Crystal record: BiRuO3 (P4mm)

This crystal was modelled from BiFeO3 (P4mm) by replacing Fe by Ru.

How was it computed?
VASP relaxed the cell in rev-vdW-DF2, with PBE PAW potentials (O, Ru_pv, Bi_d), a 520 eV cutoff, Gaussian smearing of 0.1 eV.

Computing times, on virtual CPUs of a shared server
Method | k-points | One run
rev-vdW-DF2 (VASP) | 11×11×8 | 1.8 min on 1 CPU
r2SCAN (VASP) | 11×11×8 | 3 min on 1 CPU
One run is the wall time to compute the 5-atom cell from scratch, at fixed geometry with those k-points, plus any analysis of its bands, orbitals and charges, which differs between methods.

The cell's proportions changed by 35% as it relaxed. A machine-learned potential finds that this structure, once disturbed, distorts and gains at least 122 meV per atom. The density of states is a broadened average over interpolated bands, and can be 20% or more from the value at the Fermi level itself.

Where are the atoms?
The crystal is tetragonal (P4mm). Its primitive cell in POSCAR format:
BiRuO3
1.0
4.0632 0 0
0 4.0632 0
0 0 3.8855
O Ru Bi
3 1 1
Direct
0 0 0.919
0.5 0 0.3416
0 0.5 0.3416
0 0 0.4214
0.5 0.5 0.0183

What does the calculation predict?
Formation energy (eV/atom): rev-vdW-DF2 gives −0.997
Volume per atom (Å³): rev-vdW-DF2 gives 12.83
Density of states at E_F (states/eV per atom): rev-vdW-DF2 gives 0.50

It has no band gap in rev-vdW-DF2, and the states at the Fermi level are mainly Ru d and O p.